Relaxed structures: Na2La2Si3O10

The amount of F in Na2La2Si3O10 was varied, by putting it in place of one O atom (site 2 of 4) in cells of 34 and 17 atoms. In each cell the atoms and the lattice relaxed.

F substituting for O (site 2 of 4) in Na2La2Si3O10 (I4/mmm), 5% F, spin-polarized, relaxed in r2SCAN:
34
Lattice="-3.5376 3.5376 0 -3.5375 -3.5375 0 -1.7688 -1.7688 14.7285" pbc="T T T"
Si -3.538 0 0.132
O -3.538 -3.538 1.643
O -3.538 0 1.811
La -5.306 -1.769 2.283
La -1.769 -1.769 2.287
O -3.539 -1.766 4.125
O -5.304 -0.001 4.125
O -1.771 0.001 4.125
O -3.536 1.766 4.125
Si -3.538 -3.538 4.624
Si -3.538 0 4.634
O -3.538 -3.538 6.226
O -3.538 0 6.235
Na -5.306 -1.769 6.306
Na -1.769 -1.769 6.355
Na -3.538 -3.538 8.519
Na -3.538 0 8.524
O -1.769 -1.769 8.557
F -5.306 -1.769 8.804
Si -1.769 -1.769 10.156
O -5.306 -3.571 10.618
O -7.109 -1.769 10.618
Si -5.306 -1.769 10.565
O -3.504 -1.769 10.618
O -5.306 0.034 10.618
O -5.306 -1.769 12.334
La -3.538 -3.538 12.544
La -3.538 0 12.544
O -1.769 -1.769 12.887
O -5.306 -3.485 14.564
O -7.023 -1.769 14.564
O -3.59 -1.769 14.564
Si -1.769 -1.769 14.642
O -5.306 -0.052 14.564

F substituting for O (site 2 of 4) in Na2La2Si3O10 (I4/mmm), 5% F, spin-polarized, relaxed in PBEsol:
34
Lattice="-3.5406 3.5406 0 -3.5406 -3.5406 0 -1.7703 -1.7703 14.6138" pbc="T T T"
Si -3.541 0 0.112
O -3.541 -3.541 1.657
O -3.541 0 1.805
La -5.311 -1.77 2.229
La -1.77 -1.77 2.234
O -3.542 -1.77 4.042
O -5.311 -0.002 4.042
O -1.77 0.002 4.042
O -3.539 1.77 4.042
Si -3.541 -3.541 4.541
Si -3.541 0 4.543
O -3.541 -3.541 6.153
Na -5.311 -1.77 6.21
O -3.541 0 6.156
Na -1.77 -1.77 6.297
Na -3.541 -3.541 8.448
Na -3.541 0 8.45
O -1.77 -1.77 8.517
F -5.311 -1.77 8.754
Si -1.77 -1.77 10.127
Si -5.311 -1.77 10.524
O -5.311 -3.57 10.582
O -7.111 -1.77 10.582
O -3.511 -1.77 10.582
O -5.311 0.029 10.582
O -5.311 -1.77 12.313
La -3.541 -3.541 12.47
La -3.541 0 12.47
O -1.77 -1.77 12.774
O -5.311 -3.495 14.462
O -7.036 -1.77 14.462
O -3.586 -1.77 14.462
Si -1.77 -1.77 14.535
O -5.311 -0.045 14.462

F substituting for O (site 2 of 4) in Na2La2Si3O10 (I4/mmm), 10% F, relaxed in r2SCAN:
17
Lattice="0 -3.5356 0 -3.5356 0 0 1.7678 -1.7678 -14.765" pbc="T T T"
Si -1.768 -1.768 -14.696
O -1.768 -1.768 -13.03
La 0 -3.536 -12.334
O -1.768 -3.536 -10.471
O 0 -1.768 -10.471
Si -1.768 -1.768 -9.974
Na 0 -3.536 -8.354
O -1.768 -1.768 -8.368
F 0 -3.536 -6.097
Na -1.768 -1.768 -6.079
O -1.768 -3.536 -4.314
Si 0 -3.536 -4.301
O 0 -1.768 -4.314
O 0 -3.536 -2.508
La -1.768 -1.768 -2.265
O -1.768 -3.536 -0.271
O 0 -1.768 -0.271

F substituting for O (site 2 of 4) in Na2La2Si3O10 (I4/mmm), 10% F, relaxed in PBEsol:
17
Lattice="0 -3.5614 0 -3.5614 0 0 1.7807 -1.7807 -14.513" pbc="T T T"
Si -1.781 -1.781 -14.475
O -1.781 -1.781 -12.797
La 0 -3.561 -12.159
O -1.781 -3.561 -10.354
O 0 -1.781 -10.354
Si -1.781 -1.781 -9.868
Na 0 -3.561 -8.269
O -1.781 -1.781 -8.247
F 0 -3.561 -5.959
Na -1.781 -1.781 -5.979
O -1.781 -3.561 -4.171
Si 0 -3.561 -4.171
O 0 -1.781 -4.171
O 0 -3.561 -2.384
La -1.781 -1.781 -2.185
O -1.781 -3.561 -0.28
O 0 -1.781 -0.28
